Relaxed structures: KBr2

Films of KBr2 with (010) faces were cut to different thicknesses. Each has the bulk's composition, and bare surfaces. The in-plane lattice was held at the bulk's, and all atoms relaxed.

KBr2 (C2/m), relaxed in PBEsol (GPAW):
{"group": "C2/m", "cell": {"a": 8.746, "b": 4.886, "c": 11.971, "beta": 109.14}, "sites": [["Br", "2a", 0, 0, 0], ["Br", "2d", 0, 0.5, 0.5], ["Br", "4i", 0.0317, 0, 0.2186], ["K", "4i", 0.2397, 0, 0.6547]]}

KBr2 (C2/m), relaxed in r2SCAN (VASP):
{"group": "C2/m", "cell": {"a": 8.809, "b": 4.85, "c": 11.416, "beta": 107.06}, "sites": [["Br", "2a", 0, 0, 0], ["Br", "2c", 0, 0, 0.5], ["Br", "4i", 0.2302, 0, 0.1977], ["K", "4i", 0.11, 0.5, 0.3364]]}

The (010) surface of KBr2 (C2/m), 4.9 Å film, relaxed in PBEsol (GPAW):
12
Lattice="11.9649 -0.0197 0 -2.8491 8.271 0 0 0 15.4522" pbc="T T F"
Br 1.118 3.881 5.985
Br -1.425 4.135 6.03
Br 7.998 4.371 5.985
K 3.235 1.59 6.971
K 5.881 6.661 6.971
Br 5.982 -0.01 7.17
Br 4.558 4.126 8.282
K 7.306 2.526 8.481
K 1.81 5.725 8.481
Br 0 0 9.422
Br 9.423 0.235 9.467
Br -0.307 8.016 9.467

The (010) surface of KBr2 (C2/m), 7.4 Å film, relaxed in PBEsol (GPAW):
18
Lattice="11.9649 -0.0197 0 -2.8491 8.271 0 0 0 17.9044" pbc="T T F"
Br -1.425 4.135 6.289
Br 7.978 4.056 6.272
Br 1.137 4.196 6.272
K 3.489 1.926 6.642
K 5.626 6.325 6.642
Br 5.982 -0.01 6.888
Br 0 0 8.952
Br 2.534 0.047 8.952
K 7.265 2.245 8.952
Br 4.558 4.126 8.952
K 1.851 6.006 8.952
Br 6.582 8.204 8.952
Br 5.982 -0.01 11.016
K 3.489 1.926 11.263
K 5.626 6.325 11.263
Br -1.425 4.135 11.615
Br 7.978 4.056 11.633
Br 1.137 4.196 11.633

The (010) surface of KBr2 (C2/m), 7.4 Å film, relaxed in r2SCAN (VASP):
18
Lattice="12.1958 -0.7488 0 -3.4084 8.1112 0 0 0 17.9044" pbc="T T F"
Br 0.821 3.535 6.328
Br 7.966 3.827 6.328
Br -1.704 4.056 6.342
K 3.414 1.382 6.653
K 5.373 5.981 6.653
Br 6.098 -0.374 6.845
Br 9.722 -0.151 8.952
Br 0 0 8.952
K 7.253 1.927 8.952
Br 4.394 3.681 8.952
K 1.534 5.435 8.952
Br -0.935 7.513 8.952
Br 6.098 -0.374 11.059
K 3.414 1.382 11.251
K 5.373 5.981 11.251
Br 0.821 3.535 11.576
Br 7.966 3.827 11.576
Br -1.704 4.056 11.563

The (010) surface of KBr2 (C2/m), 9.8 Å film, relaxed in PBEsol (GPAW):
24
Lattice="11.9649 -0.0197 0 -2.8491 8.271 0 0 0 20.3566" pbc="T T F"
Br 1.132 4.047 5.86
Br -1.425 4.135 5.893
Br 7.984 4.204 5.86
K 3.348 1.767 6.672
K 5.768 6.484 6.672
Br 5.982 -0.01 6.972
Br 4.558 4.126 8.408
K 7.313 2.451 8.499
K 1.802 5.8 8.499
Br 0 0 9.174
Br 9.415 0.024 9.178
Br -0.3 8.227 9.178
Br -1.425 4.135 11.182
Br 1.125 4.092 11.179
Br 7.991 4.159 11.179
Br 5.982 -0.01 11.949
K 3.227 1.665 11.858
K 5.889 6.587 11.858
Br 4.558 4.126 13.384
K 7.193 2.349 13.684
K 1.923 5.902 13.684
Br 0 0 14.463
Br 9.409 0.069 14.497
Br -0.293 8.183 14.497

The (010) surface of KBr2 (C2/m), 9.8 Å film, relaxed in r2SCAN (VASP):
24
Lattice="12.1958 -0.7488 0 -3.4084 8.1112 0 0 0 20.3566" pbc="T T F"
Br 0.818 3.536 6.233
Br 7.969 3.827 6.233
Br -1.704 4.056 6.26
K 3.338 1.365 6.717
K 5.449 5.997 6.717
Br 6.098 -0.374 6.85
K 7.207 1.916 8.796
Br 4.394 3.681 8.822
K 1.58 5.446 8.796
Br 9.708 -0.176 9.096
Br 0 0 9.076
Br -0.92 7.538 9.096
Br 0.784 3.482 11.261
Br 8.003 3.88 11.261
Br -1.704 4.056 11.281
Br 6.098 -0.374 11.535
K 3.285 1.391 11.561
K 5.503 5.972 11.561
Br 4.394 3.681 13.506
K 7.154 1.941 13.639
K 1.634 5.421 13.639
Br 9.673 -0.229 14.123
Br 0 0 14.096
Br -0.886 7.591 14.123
